Relaxed structures: CaMgAl4

In CaMgAl4, one Ca atom in 8 was replaced by Sr or Y. All runs used one cell of 48 atoms, in which the atoms and the lattice relaxed.

CaMgAl4 (F-43m), relaxed in r2SCAN (our DFT code):
{"group": "F-43m", "cell": {"a": 7.815}, "sites": [["Al", "16e", 0.1251, 0.1251, 0.3749], ["Ca", "4a", 0, 0, 0], ["Mg", "4d", 0.25, 0.25, 0.75]]}

Sr substituting for Ca in CaMgAl4 (F-43m), 1 in 8, relaxed in r2SCAN (our DFT code):
{"group": "F-43m", "cell": {"a": 15.673}, "sites": [["Al", "16e", 0.1875, 0.1875, 0.3125], ["Al", "16e", 0.1879, 0.1879, 0.8121], ["Al", "48h", 0.0629, 0.0629, 0.3123], ["Al", "48h", 0.064, 0.064, 0.8098], ["Ca", "4b", 0, 0, 0.5], ["Ca", "24g", 0, 0.25, 0.25], ["Mg", "16e", 0.1258, 0.1258, 0.6258], ["Mg", "16e", 0.1277, 0.1277, 0.1277], ["Sr", "4a", 0, 0, 0]]}

Sr substituting for Ca in CaMgAl4 (F-43m), 1 in 8, relaxed in PBEsol (our DFT code):
{"group": "F-43m", "cell": {"a": 15.638}, "sites": [["Al", "16e", 0.1875, 0.1875, 0.3125], ["Al", "16e", 0.1879, 0.1879, 0.8121], ["Al", "48h", 0.0628, 0.0628, 0.3125], ["Al", "48h", 0.0638, 0.0638, 0.8102], ["Ca", "4b", 0, 0, 0.5], ["Ca", "24g", 0, 0.25, 0.75], ["Mg", "16e", 0.1257, 0.1257, 0.6257], ["Mg", "16e", 0.1272, 0.1272, 0.1272], ["Sr", "4a", 0, 0, 0]]}

Sr substituting for Ca in CaMgAl4 (F-43m), 1 in 8, relaxed in OFR2 (VASP):
{"group": "F-43m", "cell": {"a": 15.597}, "sites": [["Al", "16e", 0.1875, 0.1875, 0.3125], ["Al", "16e", 0.188, 0.188, 0.812], ["Al", "48h", 0.0629, 0.0629, 0.3123], ["Al", "48h", 0.0639, 0.0639, 0.81], ["Ca", "4b", 0, 0, 0.5], ["Ca", "24g", 0.0001, 0.25, 0.25], ["Mg", "16e", 0.1262, 0.1262, 0.6262], ["Mg", "16e", 0.1275, 0.1275, 0.1275], ["Sr", "4a", 0, 0, 0]]}

Y substituting for Ca in CaMgAl4 (F-43m), 1 in 8, relaxed in r2SCAN (our DFT code):
{"group": "F-43m", "cell": {"a": 15.614}, "sites": [["Al", "16e", 0.1871, 0.1871, 0.8129], ["Al", "16e", 0.1874, 0.1874, 0.3126], ["Al", "48h", 0.0615, 0.0615, 0.8145], ["Al", "48h", 0.0623, 0.0623, 0.3127], ["Ca", "4b", 0, 0, 0.5], ["Ca", "24g", 0, 0.25, 0.75], ["Mg", "16e", 0.1239, 0.1239, 0.1239], ["Mg", "16e", 0.1243, 0.1243, 0.6243], ["Y", "4a", 0, 0, 0]]}

Y substituting for Ca in CaMgAl4 (F-43m), 1 in 8, relaxed in PBEsol (our DFT code):
{"group": "F-43m", "cell": {"a": 15.582}, "sites": [["Al", "16e", 0.1871, 0.1871, 0.8129], ["Al", "16e", 0.1874, 0.1874, 0.3126], ["Al", "48h", 0.0615, 0.0615, 0.8146], ["Al", "48h", 0.0623, 0.0623, 0.3127], ["Ca", "4b", 0, 0, 0.5], ["Ca", "24g", 0.0001, 0.25, 0.75], ["Mg", "16e", 0.1241, 0.1241, 0.1241], ["Mg", "16e", 0.1244, 0.1244, 0.6244], ["Y", "4a", 0, 0, 0]]}

Y substituting for Ca in CaMgAl4 (F-43m), 1 in 8, relaxed in OFR2 (VASP):
{"group": "F-43m", "cell": {"a": 15.538}, "sites": [["Al", "16e", 0.1871, 0.1871, 0.8129], ["Al", "16e", 0.1874, 0.1874, 0.3126], ["Al", "48h", 0.0615, 0.0615, 0.8145], ["Al", "48h", 0.0623, 0.0623, 0.3127], ["Ca", "4b", 0, 0, 0.5], ["Ca", "24g", 0, 0.25, 0.75], ["Mg", "16e", 0.1234, 0.1234, 0.1234], ["Mg", "16e", 0.124, 0.124, 0.624], ["Y", "4a", 0, 0, 0]]}
